Relaxed structures: Co2Al3

Films of Co2Al3 were cut with (001) or (101) faces. Each has the bulk's composition, and bare surfaces. Indices refer to the conventional cell of the ordered crystal (I4/mmm). On the cubic axes of the simpler crystal in which Al and Co aren't told apart, (001) is of the type {100} and (101) is of the type {510}. The in-plane lattice was held at the bulk's, and all atoms relaxed.

The (001) surface of Co2Al3 (I4/mmm), 14.1 Å film, spin-polarized, relaxed in PBEsol:
10
Lattice="2.9331 0 0 0 2.9331 0 0 0 25.3558" pbc="T T F"
Al 1.467 1.467 6.453
Co 0 0 7.679
Al 1.467 1.467 9.132
Co 0 0 10.578
Al 1.467 1.467 11.806
Al 0 0 13.549
Co 1.467 1.467 14.778
Al 0 0 16.224
Co 1.467 1.467 17.677
Al 0 0 18.903

The (001) surface of Co2Al3 (I4/mmm), 14.1 Å film, spin-polarized, relaxed in r2SCAN:
10
Lattice="2.9327 0 0 0 2.9327 0 0 0 25.3558" pbc="T T F"
Al 1.466 1.466 6.444
Co 0 0 7.653
Al 1.466 1.466 9.122
Co 0 0 10.576
Al 1.466 1.466 11.808
Al 0 0 13.548
Co 1.466 1.466 14.78
Al 0 0 16.234
Co 1.466 1.466 17.703
Al 0 0 18.912

The (101) surface of Co2Al3 (I4/mmm), 8.6 Å film, spin-polarized, relaxed in PBEsol:
15
Lattice="2.9331 0 0 -1.4665 7.1859 0 0 0 21.0316" pbc="T T F"
Co 1.467 1.231 6.664
Al 1.467 3.78 7.001
Al 1.467 6.613 7.588
Al 0 1.989 8.268
Co 0 4.879 8.671
Co 1.467 0.46 9.41
Al 1.467 3.427 9.958
Al 1.467 5.989 10.516
Al 0 1.366 11.074
Co 0 4.332 11.622
Co 0 7.099 12.36
Al 1.467 2.803 12.763
Al 1.467 5.365 13.444
Al 0 1.012 14.03
Co 0 3.561 14.367

The (101) surface of Co2Al3 (I4/mmm), 8.6 Å film, spin-polarized, relaxed in r2SCAN (doubtful):
15
Lattice="2.9327 0 0 -1.4663 7.2312 0 0 0 21.0316" pbc="T T F"
Co 1.466 1.249 6.558
Al 1.466 3.83 7.055
Al 1.466 6.63 7.615
Al 0 1.988 8.255
Co 0 4.904 8.688
Co 1.466 0.485 9.411
Al 1.466 3.429 9.953
Al 1.466 6.027 10.516
Al 0 1.393 11.079
Co 0 4.338 11.621
Co 0 7.15 12.344
Al 1.466 2.835 12.776
Al 1.466 5.424 13.416
Al 0 0.992 13.977
Co 0 3.574 14.474
